Relaxed structures: Cd2Zn2S3Se

In Cd2Zn2S3Se, one Zn atom in 8 (site 1 of 2) was replaced by Li or Hg. All runs used one cell of 32 atoms, in which the atoms and the lattice relaxed.

Li substituting for Zn (site 1 of 2) in Cd2Zn2S3Se (P3m1), 1 in 8, relaxed in PBEsol (VASP):
{"group": "P3m1", "cell": {"a": 7.927, "c": 13.322}, "sites": [["Cd", "1a", 0, 0, 0.9719], ["Cd", "1c", "2/3", "1/3", 0.2645], ["Cd", "3d", 0.003, 0.5015, 0.9736], ["Cd", "3d", 0.1661, 0.3323, 0.2652], ["Li", "1c", "2/3", "1/3", 0.7385], ["S", "1a", 0, 0, 0.3387], ["S", "1a", 0, 0, 0.7868], ["S", "1c", "2/3", "1/3", 0.5601], ["S", "3d", 0.0005, 0.5002, 0.3361], ["S", "3d", 0.0066, 0.5033, 0.7903], ["S", "3d", 0.1673, 0.3345, 0.5625], ["Se", "1c", "2/3", "1/3", 0.0664], ["Se", "3d", 0.1656, 0.3312, 0.068], ["Zn", "1a", 0, 0, 0.5154], ["Zn", "3d", 0.1709, 0.3418, 0.7387], ["Zn", "3d", 0.5028, 0.0056, 0.5129]]}

Hg substituting for Zn (site 1 of 2) in Cd2Zn2S3Se (P3m1), 1 in 8, relaxed in PBEsol (VASP):
{"group": "P3m1", "cell": {"a": 8.013, "c": 13.307}, "sites": [["Cd", "1a", 0, 0, 0.9754], ["Cd", "1c", "2/3", "1/3", 0.2623], ["Cd", "3d", 0.0048, 0.5024, 0.9837], ["Cd", "3d", 0.1657, 0.3314, 0.2643], ["Hg", "1c", "2/3", "1/3", 0.7414], ["S", "1a", 0, 0, 0.3374], ["S", "1a", 0, 0, 0.7871], ["S", "1c", "2/3", "1/3", 0.5507], ["S", "3d", 0.0005, 0.5003, 0.3335], ["S", "3d", 0.0205, 0.5103, 0.7952], ["S", "3d", 0.167, 0.3341, 0.5616], ["Se", "1c", "2/3", "1/3", 0.065], ["Se", "3d", 0.1639, 0.3278, 0.068], ["Zn", "1a", 0, 0, 0.5117], ["Zn", "3d", 0.0018, 0.5009, 0.5079], ["Zn", "3d", 0.1673, 0.3346, 0.7368]]}
